Relaxed structures: GaAlAs2

In GaAlAs2, every As atom was replaced by N, P or Sb. Each began in the structure of GaAlAs2, and the atoms and the lattice relaxed within its symmetry.

GaAlP2 (P3m1), held on the lattice of GaAlAs2, relaxed in LDA (Quantum ESPRESSO):
{"group": "P3m1", "cell": {"a": 3.963, "c": 6.526}, "sites": [["Al", "1a", 0, 0, 0.4987], ["Ga", "1c", "2/3", "1/3", 0.0005], ["P", "1a", 0, 0, 0.8745], ["P", "1c", "2/3", "1/3", 0.3743]]}
